Crystal record: EuNi4B (P6/mmm)

The starting structure is Materials Project mp-1103796.

Method
VASP relaxed the atoms and the lattice in PBE+U, with PBE PAW potentials (B, Ni_pv, Eu), a 520 eV cutoff, Gaussian smearing of 0.1 eV, U = 6 eV on Eu f and 6×6×4 k-points along the computed cell's own vectors. The spins are collinear and spin–orbit coupling is left out, so no moment has an orbital part. An atom's moment is the part within a sphere round it, so the atoms' moments needn't add up to the cell's.

Computing times, on virtual CPUs of a shared server
Method | k-points | Work | Runs | Total CPU time
PBE+U (VASP) | 6×6×4 | 1 cell of 12 atoms, relaxed | 5 | 50 h
A total includes any relaxation, mostly from another method's geometry, and further runs for band edges, spin states, other properties or references, whose cells and meshes can differ.

The PBE+U formation energy is against the pure elements, each relaxed by the same method, and has no fitted corrections. In a test on known compounds, such values lay typically 0.05 eV per atom from measured enthalpies, and over 0.18 in one case of ten. It doesn't show whether the crystal is stable against other compounds.

Results
Net spin moment of the 12-atom cell: PBE+U gives 13.70 μB
Formation energy: PBE+U gives −0.248 eV/atom
Volume: PBE+U gives 12.93 Å³ per atom

In PBE+U the state given has parallel spins, and no gap or one of under 0.1 eV. Its spins started with sizes of 1.5 μB on Ni and 7 μB on Eu. The crystal was first relaxed from a start with the spin of Eu opposed to those of the 3d metals, and one other pattern of signs was then tried at that geometry. That ended with much the same moments as the first. An order that wasn't tried may lie lower. The relaxation kept the symmetry of the atoms and their starting spins. Any distortions of under 0.02 Å were then averaged out.

Structure
The crystal is hexagonal (P6/mmm). Its 12-atom cell in POSCAR format:
EuNi4B
1.0
5.115 0 0
-2.5575 4.4297 0
0 0 6.849
B Ni Eu
2 8 2
Direct
0.6667 0.3333 0.5
0.3333 0.6667 0.5
0.6667 0.3333 0
0.3333 0.6667 0
0.5 0.5 0.7041
0.5 0 0.7041
0 0.5 0.7041
0.5 0.5 0.2959
0.5 0 0.2959
0 0.5 0.2959
0 0 0
0 0 0.5

Spin moments in μB, in the same order of atoms:
PBE+U: 0.00 0.00 −0.14 −0.14 −0.03 −0.03 −0.03 −0.03 −0.03 −0.03 6.68 6.68